Trigonal PdCu2Te6 from first principles

This crystal was built from PtCu2Te6 (P-31m) by replacing Pt by Pd.

How was it computed?
The geometry is from r2SCAN (VASP, 500 eV cutoff) under symmetry constraints. Values from PBEsol (VASP) and the machine-learned potential SevenNet-0 follow a separate relaxation.

Computing times, on virtual CPUs of a shared Intel Xeon server
Method | k-points | One run
r2SCAN (VASP) | 6×6×7 | not given
PBEsol (VASP) | 6×6×7 | not given
r2SCAN-L (VASP) | 6×6×7 | not given
SevenNet-0 | n/a | under 1 s on 1 CPU
PBEsol+DMFT (w2dynamics) | 6×6×6 | 16 min on 8 CPUs
One run is the wall time to compute the 9-atom cell from scratch, at fixed geometry with those k-points, plus any analysis of its bands, orbitals and charges, which differs between methods. DMFT's k-points and times are for primitive cells, which can have fewer atoms, and one run covers its bands and all the iterations of its loop.

A machine-learned potential finds that this structure, once disturbed, distorts and gains at least 6 meV per atom. The density of states is a broadened average over interpolated bands, and can be 20% or more from the value at the Fermi level itself.

What does the calculation predict?
Method | Formation energy (eV/atom) | Volume per atom (Å³) | Density of states at E_F (states/eV per atom)
r2SCAN | −0.114 | 24.05 | 0.51
PBEsol | −0.148 | 23.12 | 0.52
SevenNet-0 | −0.157 | 24.38 | n/a

It has no band gap in r2SCAN, and the states at the Fermi level are mainly Te p. Dynamical mean-field theory (PBEsol+DMFT in w2dynamics; U = 9.4 eV and J = 0.98 eV on Cu d; U = 5.1 eV and J = 0.7 eV on Pd d; a static U of 2 eV on Te p) describes the paramagnet at 600 K. Such results depend on U and J, and some true Mott insulators stay metals. The paramagnet is a Fermi liquid. It has a mass enhancement of 1.0 and no large unscreened d moment.

What is known of its stability?
At 0 K, SevenNet-0 finds it unstable against strain.

Where are the atoms?
The crystal is trigonal (P-31m). Its primitive cell in JSON:
{"lattice_angstrom": [[6.9779, 0.0, 0.0], [-3.489, 6.0431, 0.0], [0.0, 0.0, 5.1336]], "species": ["Cu", "Cu", "Te", "Te", "Te", "Te", "Te", "Te", "Pd"], "fractional": [[0.3333, 0.6667, 0.0], [0.6667, 0.3333, 0.0], [0.3331, 0.0, 0.2697], [0.6669, 0.0, 0.7303], [0.0, 0.3331, 0.2697], [0.0, 0.6669, 0.7303], [0.6669, 0.6669, 0.2697], [0.3331, 0.3331, 0.7303], [0.0, 0.0, 0.0]]}